Relaxed structures: SnGe4SeTe4

In SnGe4SeTe4, every Ge atom was replaced by Zn, Cd, Hg or Pb. Each began in the structure of SnGe4SeTe4, and the atoms and the lattice relaxed within its symmetry.

SnGe4SeTe4 (R3m), relaxed in rev-vdW-DF2 (VASP):
{"group": "R3m", "cell": {"a": 4.218, "c": 53.692}, "sites": [["Ge", "3a", 0, 0, 0.0019], ["Ge", "3a", 0, 0, 0.2025], ["Ge", "3a", 0, 0, 0.6022], ["Ge", "3a", 0, 0, 0.8026], ["Se", "3a", 0, 0, 0.1004], ["Sn", "3a", 0, 0, 0.4061], ["Te", "3a", 0, 0, 0.2968], ["Te", "3a", 0, 0, 0.4973], ["Te", "3a", 0, 0, 0.6964], ["Te", "3a", 0, 0, 0.8972]]}

SnCd4SeTe4 (R3m), relaxed in rev-vdW-DF2 (VASP):
{"group": "R3m", "cell": {"a": 4.292, "c": 52.333}, "sites": [["Cd", "3a", 0, 0, 0.0006], ["Cd", "3a", 0, 0, 0.2006], ["Cd", "3a", 0, 0, 0.4008], ["Cd", "3a", 0, 0, 0.8006], ["Se", "3a", 0, 0, 0.8972], ["Sn", "3a", 0, 0, 0.5963], ["Te", "3a", 0, 0, 0.1004], ["Te", "3a", 0, 0, 0.2993], ["Te", "3a", 0, 0, 0.5014], ["Te", "3a", 0, 0, 0.6993]]}

SnHg4SeTe4 (R3m), relaxed in rev-vdW-DF2 (VASP):
{"group": "R3m", "cell": {"a": 4.293, "c": 52.637}, "sites": [["Hg", "3a", 0, 0, 0.0003], ["Hg", "3a", 0, 0, 0.2004], ["Hg", "3a", 0, 0, 0.4002], ["Hg", "3a", 0, 0, 0.8007], ["Se", "3a", 0, 0, 0.8991], ["Sn", "3a", 0, 0, 0.5964], ["Te", "3a", 0, 0, 0.1005], ["Te", "3a", 0, 0, 0.2982], ["Te", "3a", 0, 0, 0.5016], ["Te", "3a", 0, 0, 0.6992]]}

SnPb4SeTe4 (R3m), relaxed in rev-vdW-DF2 (VASP):
{"group": "R3m", "cell": {"a": 4.536, "c": 55.584}, "sites": [["Pb", "3a", 0, 0, 0.204], ["Pb", "3a", 0, 0, 0.3994], ["Pb", "3a", 0, 0, 0.8017], ["Pb", "3a", 0, 0, 0.9971], ["Se", "3a", 0, 0, 0.901], ["Sn", "3a", 0, 0, 0.5961], ["Te", "3a", 0, 0, 0.1005], ["Te", "3a", 0, 0, 0.2957], ["Te", "3a", 0, 0, 0.5028], ["Te", "3a", 0, 0, 0.6982]]}

SnCd4SeTe4 (R3m), held on the lattice of SnGe4SeTe4, relaxed in rev-vdW-DF2 (VASP):
{"group": "R3m", "cell": {"a": 4.218, "c": 53.796}, "sites": [["Cd", "3a", 0, 0, 0.1994], ["Cd", "3a", 0, 0, 0.5994], ["Cd", "3a", 0, 0, 0.7994], ["Cd", "3a", 0, 0, 0.9994], ["Se", "3a", 0, 0, 0.1028], ["Sn", "3a", 0, 0, 0.4035], ["Te", "3a", 0, 0, 0.3007], ["Te", "3a", 0, 0, 0.4987], ["Te", "3a", 0, 0, 0.7006], ["Te", "3a", 0, 0, 0.8996]]}
